Relaxed structures: Ti3AlC

In Ti3AlC, one Al atom in 8 was replaced by Zn, Ga or Pb. All runs used one cell of 40 atoms, in which the atoms and the lattice relaxed.

Ti3AlC (Pm-3m), relaxed in r2SCAN+rVV10+SOC:
{"group": "Pm-3m", "cell": {"a": 4.16}, "sites": [["Al", "1a", 0, 0, 0], ["C", "1b", 0.5, 0.5, 0.5], ["Ti", "3c", 0, 0.5, 0.5]]}

Ti3AlC (Pm-3m), relaxed in HSE03:
{"group": "Pm-3m", "cell": {"a": 4.149}, "sites": [["Al", "1a", 0, 0, 0], ["C", "1b", 0.5, 0.5, 0.5], ["Ti", "3c", 0, 0.5, 0.5]]}

Zn substituting for Al in Ti3AlC (Pm-3m), 1 in 8, relaxed in r2SCAN:
{"group": "Pm-3m", "cell": {"a": 8.329}, "sites": [["Al", "1b", 0.5, 0.5, 0.5], ["Al", "3c", 0, 0.5, 0.5], ["Al", "3d", 0, 0, 0.5], ["C", "8g", 0.2495, 0.2495, 0.2495], ["Ti", "12i", 0, 0.2495, 0.2495], ["Ti", "12j", 0.2504, 0.2504, 0.5], ["Zn", "1a", 0, 0, 0]]}

Zn substituting for Al in Ti3AlC (Pm-3m), 1 in 8, relaxed in PBEsol:
{"group": "Pm-3m", "cell": {"a": 8.276}, "sites": [["Al", "1b", 0.5, 0.5, 0.5], ["Al", "3c", 0, 0.5, 0.5], ["Al", "3d", 0, 0, 0.5], ["C", "8g", 0.2496, 0.2496, 0.2496], ["Ti", "12i", 0, 0.2492, 0.2492], ["Ti", "12j", 0.2502, 0.2502, 0.5], ["Zn", "1a", 0, 0, 0]]}

Zn substituting for Al in Ti3AlC (Pm-3m), 1 in 8, relaxed in r2SCAN+rVV10+SOC:
{"group": "Pm-3m", "cell": {"a": 8.314}, "sites": [["Al", "1b", 0.5, 0.5, 0.5], ["Al", "3c", 0, 0.5, 0.5], ["Al", "3d", 0, 0, 0.5], ["C", "8g", 0.2496, 0.2496, 0.2496], ["Ti", "12i", 0, 0.2494, 0.2494], ["Ti", "12j", 0.2503, 0.2503, 0.5], ["Zn", "1a", 0, 0, 0]]}

Zn substituting for Al in Ti3AlC (Pm-3m), 1 in 8, relaxed in HSE06:
{"group": "Pm-3m", "cell": {"a": 8.289}, "sites": [["Al", "1b", 0.5, 0.5, 0.5], ["Al", "3c", 0, 0.5, 0.5], ["Al", "3d", 0, 0, 0.5], ["C", "8g", 0.2495, 0.2495, 0.2495], ["Ti", "12i", 0, 0.25, 0.25], ["Ti", "12j", 0.2507, 0.2507, 0.5], ["Zn", "1a", 0, 0, 0]]}

Ga substituting for Al in Ti3AlC (Pm-3m), 1 in 8, relaxed in r2SCAN:
{"group": "Pm-3m", "cell": {"a": 8.329}, "sites": [["Al", "1b", 0.5, 0.5, 0.5], ["Al", "3c", 0, 0.5, 0.5], ["Al", "3d", 0, 0, 0.5], ["C", "8g", 0.2499, 0.2499, 0.2499], ["Ga", "1a", 0, 0, 0], ["Ti", "12i", 0, 0.2492, 0.2492], ["Ti", "12j", 0.2497, 0.2497, 0.5]]}

Ga substituting for Al in Ti3AlC (Pm-3m), 1 in 8, relaxed in PBEsol:
{"group": "Pm-3m", "cell": {"a": 8.275}, "sites": [["Al", "1b", 0.5, 0.5, 0.5], ["Al", "3c", 0, 0.5, 0.5], ["Al", "3d", 0, 0, 0.5], ["C", "8g", 0.25, 0.25, 0.25], ["Ga", "1a", 0, 0, 0], ["Ti", "12i", 0, 0.2489, 0.2489], ["Ti", "12j", 0.2496, 0.2496, 0.5]]}

Ga substituting for Al in Ti3AlC (Pm-3m), 1 in 8, relaxed in r2SCAN+rVV10+SOC:
{"group": "Pm-3m", "cell": {"a": 8.314}, "sites": [["Al", "1b", 0.5, 0.5, 0.5], ["Al", "3c", 0, 0.5, 0.5], ["Al", "3d", 0, 0, 0.5], ["C", "8g", 0.2499, 0.2499, 0.2499], ["Ga", "1a", 0, 0, 0], ["Ti", "12i", 0, 0.2491, 0.2491], ["Ti", "12j", 0.2497, 0.2497, 0.5]]}

Ga substituting for Al in Ti3AlC (Pm-3m), 1 in 8, relaxed in HSE06:
{"group": "Pm-3m", "cell": {"a": 8.287}, "sites": [["Al", "1b", 0.5, 0.5, 0.5], ["Al", "3c", 0, 0.5, 0.5], ["Al", "3d", 0, 0, 0.5], ["C", "8g", 0.2499, 0.2499, 0.2499], ["Ga", "1a", 0, 0, 0], ["Ti", "12i", 0, 0.2493, 0.2493], ["Ti", "12j", 0.2498, 0.2498, 0.5]]}

Pb substituting for Al in Ti3AlC (Pm-3m), 1 in 8, relaxed in r2SCAN:
{"group": "Pm-3m", "cell": {"a": 8.356}, "sites": [["Al", "1b", 0.5, 0.5, 0.5], ["Al", "3c", 0, 0.5, 0.5], ["Al", "3d", 0, 0, 0.5], ["C", "8g", 0.25, 0.25, 0.25], ["Pb", "1a", 0, 0, 0], ["Ti", "12i", 0, 0.2551, 0.2551], ["Ti", "12j", 0.2521, 0.2521, 0.5]]}

Pb substituting for Al in Ti3AlC (Pm-3m), 1 in 8, relaxed in PBEsol:
{"group": "Pm-3m", "cell": {"a": 8.301}, "sites": [["Al", "1b", 0.5, 0.5, 0.5], ["Al", "3c", 0, 0.5, 0.5], ["Al", "3d", 0, 0, 0.5], ["C", "8g", 0.25, 0.25, 0.25], ["Pb", "1a", 0, 0, 0], ["Ti", "12i", 0, 0.2547, 0.2547], ["Ti", "12j", 0.2518, 0.2518, 0.5]]}

Pb substituting for Al in Ti3AlC (Pm-3m), 1 in 8, relaxed in r2SCAN+rVV10+SOC:
{"group": "Pm-3m", "cell": {"a": 8.339}, "sites": [["Al", "1b", 0.5, 0.5, 0.5], ["Al", "3c", 0, 0.5, 0.5], ["Al", "3d", 0, 0, 0.5], ["C", "8g", 0.2499, 0.2499, 0.2499], ["Pb", "1a", 0, 0, 0], ["Ti", "12i", 0, 0.2548, 0.2548], ["Ti", "12j", 0.2519, 0.2519, 0.5]]}

Pb substituting for Al in Ti3AlC (Pm-3m), 1 in 8, relaxed in HSE06:
{"group": "Pm-3m", "cell": {"a": 8.313}, "sites": [["Al", "1b", 0.5, 0.5, 0.5], ["Al", "3c", 0, 0.5, 0.5], ["Al", "3d", 0, 0, 0.5], ["C", "8g", 0.2501, 0.2501, 0.2501], ["Pb", "1a", 0, 0, 0], ["Ti", "12i", 0, 0.255, 0.255], ["Ti", "12j", 0.252, 0.252, 0.5]]}

Pb substituting for Al in Ti3AlC (Pm-3m), 1 in 8, relaxed in HSE03:
{"group": "Pm-3m", "cell": {"a": 8.32}, "sites": [["Al", "1b", 0.5, 0.5, 0.5], ["Al", "3c", 0, 0.5, 0.5], ["Al", "3d", 0, 0, 0.5], ["C", "8g", 0.2501, 0.2501, 0.2501], ["Pb", "1a", 0, 0, 0], ["Ti", "12i", 0, 0.255, 0.255], ["Ti", "12j", 0.252, 0.252, 0.5]]}
